Relaxed structures: TiNbCo4

One point defect at a time was put into TiNbCo4: Co vacancy; Ti-on-Co antisite; Nb vacancy. The perfect cell has 24 atoms. Its lattice was held, and the atoms relaxed.

TiNbCo4 (F-43m), relaxed in PBEsol (VASP):
{"group": "F-43m", "cell": {"a": 6.59}, "sites": [["Co", "16e", 0.1257, 0.1257, 0.6257], ["Nb", "4c", 0.25, 0.25, 0.25], ["Ti", "4a", 0, 0, 0]]}

A neutral Co vacancy in TiNbCo4 (F-43m), 24-atom cell, relaxed in PBEsol (VASP):
{"group": "R3m", "cell": {"a": 9.319, "c": 11.413}, "sites": [["Co", "9b", 0.0093, 0.5046, 0.3748], ["Co", "9b", 0.0826, 0.1653, 0.5329], ["Co", "9b", 0.1637, 0.0819, 0.209], ["Co", "18c", 0.0828, 0.4156, 0.5452], ["Nb", "3a", 0, 0, 0.7458], ["Nb", "9b", 0.0039, 0.5019, 0.7523], ["Ti", "3a", 0, 0, 0.9952], ["Ti", "9b", 0.0033, 0.5016, 0.0021]]}

A neutral Ti-on-Co antisite in TiNbCo4 (F-43m), 24-atom cell, relaxed in PBEsol (VASP):
{"group": "R3m", "cell": {"a": 9.319, "c": 11.413}, "sites": [["Co", "9b", 0.0005, 0.5003, 0.3747], ["Co", "9b", 0.0852, 0.1703, 0.5418], ["Co", "9b", 0.169, 0.0845, 0.2087], ["Co", "18c", 0.0844, 0.4168, 0.5423], ["Nb", "3a", 0, 0, 0.7506], ["Nb", "9b", 0.0124, 0.5062, 0.7495], ["Ti", "3a", 0, 0, 0.3751], ["Ti", "3a", 0, 0, 0.9969], ["Ti", "9b", 0.1717, 0.3434, 0.3331]]}

A neutral Nb vacancy in TiNbCo4 (F-43m), 24-atom cell, spin-polarized, relaxed in PBEsol (VASP):
{"group": "P-43m", "cell": {"a": 6.59}, "sites": [["Co", "4e", 0.3772, 0.3772, 0.3772], ["Co", "12i", 0.1289, 0.1289, 0.3804], ["Nb", "3c", 0, 0.5, 0.5], ["Ti", "4e", 0.2191, 0.2191, 0.7809]]}
